Relaxed structures: In2GaAlN4

The Ga and In atoms of In2GaAlN4 were arranged in different patterns on the sites that they share. All patterns used one cell of 16 atoms with 6 of these sites, and the atoms and the lattice relaxed.

In2GaAlN4 (P3m1), P3m1 order with 30% unlike pairs, relaxed in PBEsol (VASP):
{"group": "P3m1", "cell": {"a": 3.333, "c": 21.879}, "sites": [["Al", "1b", "1/3", "2/3", 0.2514], ["Al", "1b", "1/3", "2/3", 0.7516], ["Ga", "1b", "1/3", "2/3", 0.5015], ["Ga", "1c", "2/3", "1/3", 0.8649], ["In", "1b", "1/3", "2/3", 0.9914], ["In", "1c", "2/3", "1/3", 0.1277], ["In", "1c", "2/3", "1/3", 0.3755], ["In", "1c", "2/3", "1/3", 0.6278], ["N", "1b", "1/3", "2/3", 0.166], ["N", "1b", "1/3", "2/3", 0.4136], ["N", "1b", "1/3", "2/3", 0.6662], ["N", "1b", "1/3", "2/3", 0.8921], ["N", "1c", "2/3", "1/3", 0.0299], ["N", "1c", "2/3", "1/3", 0.2758], ["N", "1c", "2/3", "1/3", 0.5286], ["N", "1c", "2/3", "1/3", 0.776]]}

In2GaAlN4 (P3m1), P3m1 order with 10% unlike pairs, relaxed in PBEsol (VASP):
{"group": "P3m1", "cell": {"a": 3.332, "c": 21.893}, "sites": [["Al", "1b", "1/3", "2/3", 0.2564], ["Al", "1b", "1/3", "2/3", 0.7361], ["Ga", "1b", "1/3", "2/3", 0.5064], ["Ga", "1c", "2/3", "1/3", 0.6223], ["In", "1b", "1/3", "2/3", 0.9967], ["In", "1c", "2/3", "1/3", 0.1329], ["In", "1c", "2/3", "1/3", 0.3804], ["In", "1c", "2/3", "1/3", 0.8603], ["N", "1b", "1/3", "2/3", 0.171], ["N", "1b", "1/3", "2/3", 0.4186], ["N", "1b", "1/3", "2/3", 0.65], ["N", "1b", "1/3", "2/3", 0.8989], ["N", "1c", "2/3", "1/3", 0.0351], ["N", "1c", "2/3", "1/3", 0.2808], ["N", "1c", "2/3", "1/3", 0.5335], ["N", "1c", "2/3", "1/3", 0.7606]]}
